Relaxed structures: MgZn5SeTe5

One point defect at a time was put into MgZn5SeTe5: Te vacancy (site 5 of 5); Mg interstitial; Zn interstitial. The perfect cell has 36 atoms. Its lattice was held, and the atoms relaxed.

MgZn5SeTe5 (P3m1), relaxed in PBEsol:
{"group": "P3m1", "cell": {"a": 4.279, "c": 20.943}, "sites": [["Mg", "1c", "2/3", "1/3", 0.0928], ["Se", "1a", 0, 0, 0.1295], ["Te", "1a", 0, 0, 0.6238], ["Te", "1b", "1/3", "2/3", 0.2889], ["Te", "1b", "1/3", "2/3", 0.7912], ["Te", "1c", "2/3", "1/3", 0.4563], ["Te", "1c", "2/3", "1/3", 0.9591], ["Zn", "1a", 0, 0, 0.2465], ["Zn", "1a", 0, 0, 0.7493], ["Zn", "1b", "1/3", "2/3", 0.4143], ["Zn", "1b", "1/3", "2/3", 0.9165], ["Zn", "1c", "2/3", "1/3", 0.5818]]}

A neutral Te vacancy (site 5 of 5) in MgZn5SeTe5 (P3m1), 36-atom cell, relaxed in PBEsol:
35
Lattice="-6.4182 -3.7056 0 0 7.4111 0 0 0 -20.9433" pbc="T T T"
Mg -0.157 4.84 -19.219
Mg -2.245 1.174 -19.094
Mg -4.373 4.864 -19.1
Se -4.426 -0.044 -18.348
Se -2.232 3.641 -18.296
Se -0.101 7.29 -18.348
Zn -4.374 -0.031 -15.872
Zn -0.067 7.332 -15.872
Zn -2.187 3.67 -15.83
Te -2.219 -1.267 -14.949
Te -4.334 2.43 -14.944
Te -0.061 2.405 -14.948
Zn -4.301 2.453 -12.294
Zn -0.023 2.453 -12.294
Zn -2.163 6.159 -12.295
Te -2.159 1.217 -11.39
Te -4.301 4.927 -11.39
Te -0.014 4.929 -11.385
Zn -4.274 -2.45 -8.74
Zn -2.118 1.229 -8.739
Zn -6.374 1.262 -8.722
Te -2.113 3.721 -7.897
Te -6.396 -3.677 -7.793
Te -4.245 0.005 -7.797
Zn -2.026 3.77 -5.281
Zn -6.397 -3.619 -5.117
Zn -4.207 -0.016 -5.123
Te -4.201 2.519 -4.382
Te -6.384 -1.132 -4.195
Te -2.041 6.164 -4.214
Zn -3.759 2.759 -1.84
Zn -1.711 5.517 -1.557
Zn -0.414 3.266 -1.547
Te -4.312 -2.295 -0.911
Te -1.979 1.115 -0.906

A neutral Mg interstitial in MgZn5SeTe5 (P3m1), 36-atom cell, relaxed in PBEsol:
37
Lattice="-6.4182 -3.7056 0 0 7.4111 0 0 0 -20.9433" pbc="T T T"
Mg -6.393 -1.196 -19.662
Mg -2.235 0.516 -18.773
Mg -3.536 5.255 -18.773
Mg -0.571 5.464 -18.773
Se -5.868 -3.353 -18.26
Se -4.788 0.337 -18.26
Se -2.105 3.133 -18.26
Zn -6.31 -3.572 -15.856
Zn -4.377 0.063 -15.856
Zn -2.074 3.626 -15.856
Te -2.114 -1.196 -15.171
Te -4.254 2.51 -14.887
Te -6.393 -1.196 -14.796
Zn -2.114 -1.196 -12.471
Zn -4.254 2.51 -12.264
Zn -6.393 -1.196 -12.186
Te -4.214 -2.418 -11.405
Te -2.123 1.234 -11.405
Te -0.006 5.008 -11.405
Zn -4.232 -2.421 -8.769
Zn -6.413 1.287 -8.769
Zn -2.116 1.251 -8.769
Te -6.377 -3.662 -7.865
Te -4.265 0.051 -7.865
Te -2.119 3.729 -7.865
Zn -4.24 0.071 -5.23
Zn -6.372 3.717 -5.23
Zn -2.149 3.741 -5.23
Te -6.393 -1.196 -4.403
Te -2.114 -1.196 -4.34
Te -4.254 2.51 -4.24
Zn -6.393 -1.196 -1.819
Zn -2.114 -1.196 -1.709
Zn -4.254 2.51 -1.562
Te -4.267 -2.378 -0.722
Te -2.061 1.26 -0.722
Te -0.014 4.941 -0.722

A neutral Zn interstitial in MgZn5SeTe5 (P3m1), 36-atom cell, relaxed in PBEsol:
{"group": "P31m", "cell": {"a": 7.411, "c": 20.943}, "sites": [["Mg", "3c", 0, 0.3176, 0.9015], ["Se", "3c", 0, 0.6485, 0.8658], ["Te", "1a", 0, 0, 0.2149], ["Te", "1a", 0, 0, 0.7116], ["Te", "2b", "1/3", "2/3", 0.211], ["Te", "2b", "1/3", "2/3", 0.7071], ["Te", "3c", 0, 0.3315, 0.5432], ["Te", "3c", 0, 0.3364, 0.0424], ["Te", "3c", 0, 0.6653, 0.3777], ["Zn", "1a", 0, 0, 0.0926], ["Zn", "1a", 0, 0, 0.5868], ["Zn", "1a", 0, 0, 0.9668], ["Zn", "2b", "1/3", "2/3", 0.0864], ["Zn", "2b", "1/3", "2/3", 0.583], ["Zn", "3c", 0, 0.3317, 0.4189], ["Zn", "3c", 0, 0.6618, 0.75], ["Zn", "3c", 0, 0.6632, 0.2533]]}
